Relaxed structures: Mg2ZnO3

In Mg2ZnO3, one O atom in 12 (next to 3 Mg and 3 Zn) was replaced by N, F or Cl. All runs used one cell of 24 atoms, in which the atoms and the lattice relaxed.

Mg2ZnO3 (P-3m1), relaxed in PBE:
{"group": "P-3m1", "cell": {"a": 3.03, "c": 7.396}, "sites": [["Mg", "2d", "1/3", "2/3", 0.1658], ["O", "1a", 0, 0, 0], ["O", "2d", "1/3", "2/3", 0.6725], ["Zn", "1b", 0, 0, 0.5]]}

N substituting for O (next to 3 Mg and 3 Zn) in Mg2ZnO3 (P-3m1), 1 in 12, spin-polarized, relaxed in PBE:
{"group": "P3m1", "cell": {"a": 6.058, "c": 7.446}, "sites": [["Mg", "1a", 0, 0, 0.1669], ["Mg", "1b", "1/3", "2/3", 0.8344], ["Mg", "3d", 0.3343, 0.1672, 0.8376], ["Mg", "3d", 0.5001, 0.0002, 0.1665], ["N", "1a", 0, 0, 0.6579], ["O", "1b", "1/3", "2/3", 0.3353], ["O", "1c", "2/3", "1/3", 0.9984], ["O", "3d", 0.1675, 0.3351, 0.0013], ["O", "3d", 0.3371, 0.1685, 0.323], ["O", "3d", 0.5003, 0.0006, 0.6729], ["Zn", "1c", "2/3", "1/3", 0.498], ["Zn", "3d", 0.1637, 0.3275, 0.5018]]}

F substituting for O (next to 3 Mg and 3 Zn) in Mg2ZnO3 (P-3m1), 1 in 12, relaxed in PBE:
{"group": "P3m1", "cell": {"a": 6.108, "c": 7.537}, "sites": [["F", "1a", 0, 0, 0.7145], ["Mg", "1a", 0, 0, 0.1652], ["Mg", "1b", "1/3", "2/3", 0.8314], ["Mg", "3d", 0.0003, 0.5001, 0.1635], ["Mg", "3d", 0.3429, 0.1714, 0.8406], ["O", "1b", "1/3", "2/3", 0.3198], ["O", "1c", "2/3", "1/3", 0.0003], ["O", "3d", 0.167, 0.334, 0.9998], ["O", "3d", 0.3343, 0.1672, 0.3242], ["O", "3d", 0.5003, 0.0005, 0.6735], ["Zn", "1c", "2/3", "1/3", 0.5008], ["Zn", "3d", 0.1723, 0.3446, 0.4877]]}

Cl substituting for O (next to 3 Mg and 3 Zn) in Mg2ZnO3 (P-3m1), 1 in 12, spin-polarized, relaxed in PBE:
{"group": "P3m1", "cell": {"a": 6.193, "c": 7.671}, "sites": [["Cl", "1a", 0, 0, 0.6577], ["Mg", "1a", 0, 0, 0.1683], ["Mg", "1b", "1/3", "2/3", 0.8306], ["Mg", "3d", 0.3543, 0.1772, 0.8523], ["Mg", "3d", 0.5016, 0.0031, 0.1654], ["O", "1b", "1/3", "2/3", 0.2972], ["O", "1c", "2/3", "1/3", 0.0107], ["O", "3d", 0.1644, 0.3288, 0.9998], ["O", "3d", 0.3335, 0.1668, 0.3264], ["O", "3d", 0.5039, 0.0079, 0.6853], ["Zn", "1c", "2/3", "1/3", 0.5117], ["Zn", "3d", 0.1849, 0.3699, 0.4788]]}
